Crystal record: Sr2MgIr4Sn3 (P-4m2)

The starting structure is a calculated one from the Alexandria database (agm004527343).

How was it computed?
The geometry is from r2SCAN (VASP, 450 eV cutoff) under symmetry constraints. Values from PBEsol (VASP) and the machine-learned potential MACE-MPA-0 follow a separate relaxation.

Computing times, on virtual CPUs of a shared Intel Xeon server
Method | k-points | One run
r2SCAN (VASP) | 8×8×3 | 3.7 min on 2 CPUs
PBEsol (VASP) | 8×8×3 | 3.3 min on 1 CPU
OFR2 (VASP) | 8×8×3 | 5.8 min on 2 CPUs
MACE-MPA-0 | n/a | under 1 s on 1 CPU
One run is the wall time to compute the 10-atom cell from scratch, at fixed geometry with those k-points, plus any analysis of its bands, orbitals and charges, which differs between methods.

The density of states is a broadened average over interpolated bands, and can be 20% or more from the value at the Fermi level itself. The k-mesh alone can make changes of about 3% in the density of states, so its trend here is hardly resolved.

Where are the atoms?
data_Sr2MgIr4Sn3
_symmetry_space_group_name_H-M 'P-4m2'
_symmetry_Int_Tables_number 115
_cell_length_a 4.418
_cell_length_b 4.418
_cell_length_c 11.18
_cell_angle_alpha 90
_cell_angle_beta 90
_cell_angle_gamma 90
loop_
_atom_site_label
_atom_site_fract_x
_atom_site_fract_y
_atom_site_fract_z
Mg1 0 0 0
Sr1 0 0.5 0.2525
Sn1 0.5 0.5 0
Sn2 0.5 0 0.372
Ir1 0.5 0.5 0.5
Ir2 0 0 0.5
Ir3 0.5 0 0.135

What does the calculation predict?
Property | Method and value
Formation energy (eV/atom) | r2SCAN gives −0.533, PBEsol gives −0.437, MACE-MPA-0 gives −0.457
Bulk modulus (GPa) | PBEsol gives 111, MACE-MPA-0 gives 93
Density of states within 0.4 eV of E_F (states/eV per atom) | r2SCAN gives 0.39, PBEsol gives 0.42
Shear modulus (GPa) | PBEsol gives 36, MACE-MPA-0 gives 27

What is known of its stability?
At 0 K, PBEsol finds no imaginary vibration at the zone centre.